Relaxed structures: Cs2BiF6

Films of Cs2BiF6 with (111) faces were cut to different thicknesses. Each has the bulk's composition, and bare surfaces. Indices refer to the conventional cell of the ordered crystal (Fm-3m). The in-plane lattice was held at the bulk's, and all atoms relaxed.

The (111) surface of Cs2BiF6 (Fm-3m), 5.4 Å film, relaxed in r2SCAN:
9
Lattice="6.5865 0 0 -3.2933 5.7041 0 0 0 15.6868" pbc="T T F"
Cs 0 0 6.602
F -1.553 2.906 6.685
F 1.553 2.906 6.685
F 0 5.596 6.685
Bi 0 3.803 7.843
F 0 2.009 9.002
F -1.553 4.7 9.002
F 1.553 4.7 9.002
Cs 3.293 1.901 9.085

The (111) surface of Cs2BiF6 (Fm-3m), 5.4 Å film, relaxed in PBEsol:
9
Lattice="6.5812 0 0 -3.2906 5.6994 0 0 0 15.6868" pbc="T T F"
Cs 0 0 6.648
F -1.557 2.9 6.686
F 1.557 2.9 6.686
F 0 5.598 6.686
Bi 0 3.8 7.843
Cs 3.291 1.9 9.038
F 0 2.001 9
F -1.557 4.699 9
F 1.557 4.699 9

The (111) surface of Cs2BiF6 (Fm-3m), 16.1 Å film, relaxed in r2SCAN:
27
Lattice="6.5865 0 0 -3.2933 5.7041 0 0 0 26.4338" pbc="T T F"
Cs 0 0 6.689
F -1.598 2.88 6.666
F 1.598 2.88 6.666
F 0 5.648 6.666
Bi 0 3.803 7.745
F 0 2.1 9.041
F -1.475 4.654 9.041
F 1.475 4.654 9.041
Cs 3.293 1.901 9.175
Cs 0 3.803 11.793
F 1.794 1.036 11.997
F 4.793 1.036 11.997
F 3.293 3.633 11.997
Bi 3.293 1.901 13.217
F 3.293 0.17 14.437
F 1.794 2.767 14.437
F 4.793 2.767 14.437
Cs 0 0 14.641
Cs 3.293 1.901 17.259
F 0 1.703 17.393
F -1.818 4.853 17.393
F 1.818 4.853 17.393
Bi 0 0 18.689
Cs 0 3.803 19.744
F 1.598 0.923 19.768
F 4.989 0.923 19.768
F 3.293 3.859 19.768

The (111) surface of Cs2BiF6 (Fm-3m), 16.1 Å film, relaxed in PBEsol:
27
Lattice="6.5812 0 0 -3.2906 5.6994 0 0 0 26.4338" pbc="T T F"
Cs 0 0 6.746
F -1.6 2.876 6.679
F 1.6 2.876 6.679
F 0 5.647 6.679
Bi 0 3.8 7.756
F 0 2.092 9.054
F -1.479 4.653 9.054
F 1.479 4.653 9.054
Cs 3.291 1.9 9.172
Cs 0 3.8 11.786
F 1.79 1.033 11.993
F 4.791 1.033 11.993
F 3.291 3.633 11.993
Bi 3.291 1.9 13.217
F 3.291 0.167 14.441
F 1.79 2.766 14.441
F 4.791 2.766 14.441
Cs 0 0 14.648
Cs 3.291 1.9 17.262
F 0 1.708 17.38
F -1.812 4.846 17.38
F 1.812 4.846 17.38
Bi 0 0 18.678
Cs 0 3.8 19.687
F 1.6 0.924 19.755
F 4.981 0.924 19.755
F 3.291 3.852 19.755

The (111) surface of Cs2BiF6 (Fm-3m), 21.5 Å film, relaxed in r2SCAN:
36
Lattice="6.5865 0 0 -3.2933 5.7041 0 0 0 31.8074" pbc="T T F"
Cs 0 0 6.694
F -1.596 2.881 6.669
F 1.596 2.881 6.669
F 0 5.646 6.669
Bi 0 3.803 7.749
F 0 2.099 9.042
F -1.475 4.654 9.042
F 1.475 4.654 9.042
Cs 3.293 1.901 9.188
Cs 0 3.803 11.803
F 1.786 1.031 11.996
F 4.801 1.031 11.996
F 3.293 3.642 11.996
Bi 3.293 1.901 13.218
F 3.293 0.169 14.448
F 1.793 2.768 14.448
F 4.793 2.768 14.448
Cs 0 0 14.554
Cs 3.293 1.901 17.253
F 0 1.732 17.36
F -1.793 4.838 17.36
F 1.793 4.838 17.36
Bi 0 0 18.589
F 1.508 0.87 19.811
F 5.079 0.87 19.811
F 3.293 3.963 19.811
Cs 0 3.803 20.005
Cs 0 0 22.62
F -1.475 2.951 22.765
F 1.475 2.951 22.765
F 0 5.506 22.765
Bi 0 3.803 24.058
Cs 3.293 1.901 25.113
F 0 1.96 25.138
F -1.596 4.724 25.138
F 1.596 4.724 25.138

The (111) surface of Cs2BiF6 (Fm-3m), 21.5 Å film, relaxed in PBEsol:
36
Lattice="6.5812 0 0 -3.2906 5.6994 0 0 0 31.8074" pbc="T T F"
Cs 0 0 6.748
F -1.6 2.876 6.68
F 1.6 2.876 6.68
F 0 5.647 6.68
Bi 0 3.8 7.756
F 0 2.092 9.054
F -1.479 4.653 9.054
F 1.479 4.653 9.054
Cs 3.291 1.9 9.178
Cs 0 3.8 11.787
F 1.781 1.028 11.995
F 4.8 1.028 11.995
F 3.291 3.643 11.995
Bi 3.291 1.9 13.218
F 3.291 0.168 14.452
F 1.79 2.766 14.452
F 4.791 2.766 14.452
Cs 0 0 14.557
Cs 3.291 1.9 17.251
F 0 1.732 17.356
F -1.79 4.833 17.356
F 1.79 4.833 17.356
Bi 0 0 18.589
F 1.509 0.871 19.812
F 5.072 0.871 19.812
F 3.291 3.957 19.812
Cs 0 3.8 20.021
Cs 0 0 22.629
F -1.479 2.946 22.753
F 1.479 2.946 22.753
F 0 5.507 22.753
Bi 0 3.8 24.051
Cs 3.291 1.9 25.06
F 0 1.952 25.128
F -1.6 4.723 25.128
F 1.6 4.723 25.128
